Relaxed structures from a DFT study of Zn on Ga's site in GaN (P63mc)

They can include metastable forms, forms that only their symmetry keeps from distorting, and reference structures, such as a clean host or a free molecule. Many lattices were held, and may come from another functional.

A supercell with the defect (35 Ga, 36 N and 1 Zn atoms, charge -1), relaxed in r2SCAN:
72
Lattice="9.567 0 0 4.7835 8.2853 0 0 0 10.3854" pbc="T T T"
Zn 9.569 1.844 0.008
N 3.187 1.838 1.958
N 6.375 1.838 1.958
N 9.564 1.838 2.031
N 4.781 4.6 1.956
N 7.971 4.601 1.958
N 11.158 4.601 1.958
N 6.376 7.362 1.958
N 9.564 7.362 1.953
N 12.752 7.362 1.958
Ga 1.579 0.925 2.595
Ga 4.781 0.92 2.59
Ga 7.982 0.925 2.595
Ga 3.183 3.678 2.589
Ga 6.379 3.678 2.589
Ga 9.564 3.665 2.596
Ga 4.781 6.446 2.589
Ga 7.968 6.441 2.589
Ga 11.16 6.441 2.589
N 4.786 0.922 4.549
N 3.192 3.685 4.549
N 6.38 3.685 4.549
N 4.786 6.446 4.549
N 7.976 6.447 4.549
N 11.163 6.447 4.549
N 1.604 0.919 4.562
N 7.968 0.919 4.562
N 9.57 3.693 4.562
Ga 3.192 1.843 5.194
Ga 6.38 1.843 5.194
Ga 9.57 1.844 5.19
Ga 4.786 4.605 5.192
Ga 7.976 4.606 5.194
Ga 11.163 4.606 5.194
Ga 6.382 7.367 5.194
Ga 9.57 7.367 5.194
Ga 12.757 7.367 5.194
N 3.19 1.842 7.144
N 6.371 1.842 7.143
N 9.564 1.839 7.144
N 4.781 4.6 7.148
N 7.965 4.602 7.144
N 11.163 4.602 7.144
N 6.375 7.357 7.144
N 12.754 7.357 7.144
N 9.564 7.362 7.151
Ga 1.592 0.919 7.806
Ga 4.781 0.922 7.799
Ga 7.97 0.919 7.806
Ga 3.184 3.679 7.793
Ga 6.377 3.679 7.793
Ga 9.564 3.68 7.806
Ga 4.781 6.444 7.793
Ga 7.967 6.44 7.799
Ga 11.162 6.44 7.799
N 1.648 0.893 9.723
N 4.786 0.927 9.75
N 7.924 0.893 9.723
N 3.193 3.685 9.747
N 6.38 3.685 9.747
N 9.57 3.744 9.723
N 4.786 6.445 9.747
N 7.972 6.444 9.75
N 11.167 6.444 9.75
Ga 3.177 1.833 10.378
Ga 6.395 1.833 10.378
Ga 4.786 4.605 10.382
Ga 7.991 4.598 10.378
Ga 11.148 4.598 10.378
Ga 6.382 7.385 10.378
Ga 9.569 7.367 10.376
Ga 12.757 7.385 10.378

A supercell with the defect (95 Ga, 96 N and 1 Zn atoms, charge -1), relaxed in r2SCAN:
192
Lattice="12.756 0 0 6.378 11.047 0 0 0 15.5782" pbc="T T T"
Ga 6.379 1.841 0.001
Zn 12.757 1.842 0.008
Ga 4.78 4.601 0
Ga 7.977 4.601 0
Ga 6.379 7.37 0
Ga 9.568 7.366 0.001
Ga 15.945 7.365 0.001
N 3.19 1.84 1.958
N 6.377 1.841 1.96
N 9.564 1.84 1.959
N 12.755 1.841 2.032
N 4.783 4.603 1.959
N 7.972 4.602 1.959
N 11.16 4.604 1.959
N 14.35 4.604 1.958
N 6.377 7.364 1.959
N 9.566 7.364 1.96
N 12.755 7.364 1.957
N 15.944 7.364 1.96
N 7.973 10.125 1.958
N 11.161 10.126 1.957
N 14.349 10.126 1.957
N 17.537 10.125 1.958
Ga 1.581 0.928 2.593
Ga 4.779 0.922 2.593
Ga 7.975 0.922 2.593
Ga 11.173 0.927 2.593
Ga 3.183 3.679 2.591
Ga 6.377 3.682 2.594
Ga 9.571 3.679 2.591
Ga 12.755 3.667 2.593
Ga 4.782 6.444 2.594
Ga 7.972 6.444 2.594
Ga 11.161 6.44 2.593
Ga 14.349 6.44 2.593
Ga 6.377 9.212 2.591
Ga 9.563 9.208 2.593
Ga 12.755 9.205 2.592
Ga 15.947 9.208 2.593
N 1.603 0.917 4.564
N 4.786 0.921 4.553
N 7.971 0.921 4.554
N 11.154 0.917 4.564
N 3.19 3.683 4.553
N 6.379 3.683 4.554
N 9.567 3.683 4.554
N 12.757 3.692 4.564
N 4.784 6.445 4.553
N 7.973 6.445 4.553
N 11.161 6.446 4.553
N 14.352 6.446 4.553
N 6.378 9.206 4.553
N 9.569 9.205 4.553
N 12.756 9.207 4.552
N 15.944 9.205 4.554
Ga 3.189 1.841 5.192
Ga 6.378 1.841 5.19
Ga 9.568 1.841 5.192
Ga 12.756 1.842 5.178
Ga 4.783 4.603 5.19
Ga 7.974 4.603 5.19
Ga 11.163 4.604 5.192
Ga 14.35 4.604 5.192
Ga 6.379 7.367 5.19
Ga 9.568 7.366 5.19
Ga 12.756 7.365 5.19
Ga 15.945 7.366 5.19
Ga 7.974 10.128 5.192
Ga 11.162 10.127 5.19
Ga 14.351 10.127 5.19
Ga 17.539 10.128 5.192
N 6.377 1.841 7.148
N 12.755 1.84 7.143
N 4.784 4.603 7.148
N 7.971 4.603 7.148
N 6.377 7.363 7.148
N 9.566 7.364 7.148
N 12.755 7.365 7.148
N 15.945 7.364 7.148
N 11.161 10.126 7.148
N 14.349 10.125 7.148
N 3.19 1.841 7.15
N 9.564 1.841 7.15
N 11.159 4.604 7.15
N 14.352 4.604 7.15
N 7.972 10.124 7.15
N 17.538 10.124 7.15
Ga 1.592 0.921 7.785
Ga 4.783 0.92 7.789
Ga 7.972 0.92 7.789
Ga 11.162 0.921 7.786
Ga 3.189 3.682 7.789
Ga 6.377 3.682 7.789
Ga 9.566 3.682 7.789
Ga 12.755 3.68 7.785
Ga 4.783 6.444 7.789
Ga 7.972 6.444 7.789
Ga 11.161 6.444 7.789
Ga 14.35 6.444 7.789
Ga 6.377 9.205 7.789
Ga 9.566 9.205 7.789
Ga 12.755 9.205 7.79
Ga 15.944 9.205 7.789
N 1.595 0.921 9.74
N 4.786 0.92 9.744
N 7.972 0.92 9.744
N 11.162 0.921 9.74
N 3.191 3.684 9.742
N 6.379 3.683 9.745
N 9.567 3.684 9.742
N 12.757 3.683 9.74
N 4.785 6.445 9.745
N 7.973 6.445 9.745
N 11.163 6.446 9.744
N 14.351 6.446 9.744
N 6.379 9.205 9.742
N 9.569 9.206 9.744
N 12.757 9.206 9.746
N 15.945 9.206 9.744
Ga 3.189 1.842 10.386
Ga 6.379 1.841 10.389
Ga 9.569 1.842 10.386
Ga 12.757 1.842 10.393
Ga 4.784 4.603 10.389
Ga 7.974 4.603 10.389
Ga 11.163 4.602 10.386
Ga 14.351 4.602 10.386
Ga 6.379 7.366 10.389
Ga 9.569 7.365 10.389
Ga 12.757 7.364 10.39
Ga 15.945 7.365 10.389
Ga 7.973 10.128 10.386
Ga 11.162 10.127 10.389
Ga 14.352 10.127 10.389
Ga 17.541 10.128 10.386
N 3.192 1.843 12.333
N 6.378 1.841 12.341
N 9.563 1.843 12.333
N 12.756 1.84 12.338
N 4.784 4.603 12.342
N 7.971 4.603 12.343
N 11.157 4.603 12.333
N 14.354 4.603 12.333
N 6.377 7.363 12.343
N 9.566 7.364 12.341
N 12.755 7.363 12.343
N 15.945 7.364 12.341
N 7.972 10.122 12.333
N 11.161 10.126 12.343
N 14.35 10.126 12.343
N 17.539 10.122 12.333
Ga 1.594 0.92 13
Ga 4.78 0.923 12.988
Ga 7.975 0.923 12.988
Ga 11.161 0.92 13
Ga 3.185 3.68 12.985
Ga 6.378 3.681 12.985
Ga 9.57 3.679 12.985
Ga 12.756 3.681 13
Ga 4.783 6.444 12.985
Ga 7.972 6.444 12.985
Ga 11.16 6.439 12.988
Ga 14.351 6.439 12.988
Ga 6.377 9.21 12.985
Ga 9.562 9.207 12.988
Ga 12.755 9.205 12.987
Ga 15.949 9.207 12.988
N 1.651 0.889 14.916
N 4.794 0.923 14.94
N 7.963 0.923 14.941
N 11.107 0.889 14.916
N 3.192 3.684 14.939
N 6.379 3.685 14.941
N 9.566 3.683 14.939
N 12.757 3.747 14.916
N 4.786 6.444 14.941
N 7.971 6.444 14.941
N 11.155 6.452 14.941
N 14.358 6.452 14.941
N 6.378 9.205 14.939
N 9.571 9.197 14.94
N 12.756 9.206 14.941
N 15.942 9.196 14.941
Ga 3.176 1.832 15.572
Ga 9.581 1.832 15.572
Ga 11.177 4.596 15.572
Ga 14.336 4.596 15.572
Ga 12.756 7.361 15.574
Ga 7.974 10.144 15.572
Ga 11.159 10.129 15.574
Ga 14.354 10.129 15.574
Ga 17.538 10.144 15.572

A supercell with the defect (35 Ga, 36 N and 1 Zn atoms, charge -1), relaxed in HSE06 with r2SCAN's correction to the forces for the k-mesh:
72
Lattice="9.5511 0 0 4.7755 8.2715 0 0 0 10.3603" pbc="T T T"
Zn 9.554 1.84 0.006
N 9.548 7.35 1.95
N 3.182 1.835 1.954
N 6.364 1.835 1.954
N 9.548 1.836 2.036
N 4.773 4.593 1.953
N 7.957 4.594 1.954
N 11.14 4.594 1.954
N 6.366 7.35 1.954
N 12.731 7.35 1.954
Ga 1.577 0.924 2.589
Ga 4.773 0.919 2.582
Ga 7.969 0.924 2.589
Ga 3.178 3.672 2.582
Ga 6.368 3.672 2.582
Ga 9.549 3.66 2.589
Ga 4.773 6.435 2.582
Ga 7.955 6.431 2.583
Ga 11.142 6.431 2.583
N 4.778 0.92 4.539
N 3.187 3.679 4.539
N 6.369 3.679 4.539
N 4.778 6.435 4.539
N 7.963 6.436 4.539
N 11.144 6.436 4.539
N 1.602 0.917 4.553
N 7.954 0.917 4.553
N 9.554 3.687 4.554
Ga 3.187 1.84 5.181
Ga 6.369 1.84 5.181
Ga 9.553 1.84 5.177
Ga 4.778 4.598 5.179
Ga 7.962 4.599 5.181
Ga 11.145 4.599 5.181
Ga 6.371 7.355 5.181
Ga 9.553 7.355 5.181
Ga 12.736 7.355 5.181
N 3.185 1.839 7.127
N 6.36 1.839 7.127
N 9.548 1.836 7.128
N 4.773 4.593 7.132
N 7.951 4.595 7.127
N 11.145 4.595 7.127
N 6.364 7.344 7.127
N 9.548 7.35 7.134
N 12.733 7.344 7.127
Ga 1.59 0.917 7.785
Ga 4.773 0.92 7.779
Ga 7.957 0.917 7.785
Ga 3.179 3.673 7.773
Ga 6.367 3.673 7.774
Ga 9.549 3.675 7.785
Ga 4.773 6.433 7.773
Ga 7.954 6.43 7.779
Ga 11.143 6.43 7.779
N 1.653 0.887 9.697
N 4.778 0.925 9.726
N 7.904 0.888 9.697
N 3.188 3.679 9.725
N 6.369 3.679 9.725
N 9.554 3.746 9.697
N 4.778 6.434 9.724
N 7.959 6.434 9.726
N 11.149 6.434 9.726
Ga 9.553 7.355 10.349
Ga 3.173 1.83 10.352
Ga 6.383 1.83 10.352
Ga 4.778 4.597 10.356
Ga 7.977 4.591 10.352
Ga 11.13 4.591 10.352
Ga 6.372 7.371 10.352
Ga 12.735 7.371 10.352

A supercell with the defect (35 Ga, 36 N and 1 Zn atoms, charge -1), relaxed in PBEsol with r2SCAN's correction to the forces for the k-mesh:
72
Lattice="9.5416 0 0 4.7708 8.2633 0 0 0 10.3637" pbc="T T T"
Zn 9.545 1.839 0.01
N 9.539 7.342 1.949
N 3.178 1.832 1.953
N 6.358 1.833 1.953
N 9.539 1.833 2.025
N 4.768 4.588 1.952
N 7.949 4.589 1.953
N 11.128 4.589 1.953
N 6.359 7.343 1.953
N 12.718 7.343 1.953
Ga 1.575 0.923 2.59
Ga 4.768 0.917 2.584
Ga 7.961 0.923 2.59
Ga 3.174 3.668 2.584
Ga 6.362 3.668 2.584
Ga 9.539 3.656 2.59
Ga 4.768 6.429 2.584
Ga 7.947 6.424 2.584
Ga 11.13 6.424 2.584
N 4.774 0.92 4.539
N 3.184 3.676 4.539
N 6.363 3.676 4.539
N 4.774 6.429 4.539
N 7.955 6.43 4.539
N 11.134 6.43 4.539
N 1.6 0.917 4.552
N 7.947 0.917 4.552
N 9.545 3.683 4.552
Ga 3.184 1.838 5.184
Ga 6.363 1.838 5.184
Ga 9.544 1.839 5.179
Ga 4.774 4.593 5.182
Ga 7.954 4.594 5.184
Ga 11.134 4.594 5.184
Ga 6.365 7.348 5.184
Ga 9.544 7.348 5.184
Ga 12.724 7.348 5.184
N 3.181 1.836 7.128
N 6.354 1.836 7.128
N 9.539 1.833 7.128
N 4.768 4.588 7.133
N 7.944 4.59 7.128
N 11.133 4.59 7.128
N 6.357 7.338 7.128
N 9.539 7.342 7.135
N 12.72 7.338 7.128
Ga 1.587 0.916 7.79
Ga 4.768 0.919 7.783
Ga 7.949 0.916 7.79
Ga 3.176 3.669 7.778
Ga 6.36 3.669 7.778
Ga 9.539 3.669 7.79
Ga 4.768 6.427 7.777
Ga 7.946 6.423 7.783
Ga 11.132 6.423 7.783
N 1.642 0.893 9.703
N 4.774 0.925 9.729
N 7.906 0.893 9.703
N 3.185 3.676 9.727
N 6.363 3.676 9.727
N 9.545 3.731 9.703
N 4.774 6.428 9.727
N 7.951 6.427 9.729
N 11.138 6.427 9.729
Ga 3.169 1.829 10.357
Ga 6.379 1.829 10.357
Ga 4.774 4.593 10.361
Ga 7.97 4.585 10.357
Ga 11.118 4.586 10.357
Ga 9.544 7.348 10.354
Ga 6.365 7.366 10.357
Ga 12.724 7.366 10.357
